Relaxed structures: GaB2N3

In GaB2N3, every B atom was replaced by P or In. Each began in the structure of GaB2N3, and the atoms and the lattice relaxed within its symmetry.

GaP2N3 (Cmcm), unstable to distortion according to a learned potential, relaxed in rev-vdW-DF2 (VASP):
{"group": "Cmcm", "cell": {"a": 3.415, "b": 14.645, "c": 5.453}, "sites": [["Ga", "4c", 0, 0.3417, 0.75], ["N", "4c", 0, 0.1262, 0.75], ["N", "4c", 0, 0.2202, 0.25], ["N", "4c", 0, 0.4729, 0.75], ["P", "4c", 0, 0.0076, 0.75], ["P", "4c", 0, 0.3327, 0.25]]}

GaIn2N3 (Cmcm), unstable to distortion according to a learned potential, relaxed in rev-vdW-DF2 (VASP):
{"group": "Cmcm", "cell": {"a": 3.57, "b": 18.947, "c": 4.892}, "sites": [["Ga", "4c", 0, 0.2759, 0.75], ["In", "4c", 0, 0.0583, 0.25], ["In", "4c", 0, 0.3813, 0.25], ["N", "4c", 0, 0.0555, 0.75], ["N", "4c", 0, 0.268, 0.25], ["N", "4c", 0, 0.3783, 0.75]]}
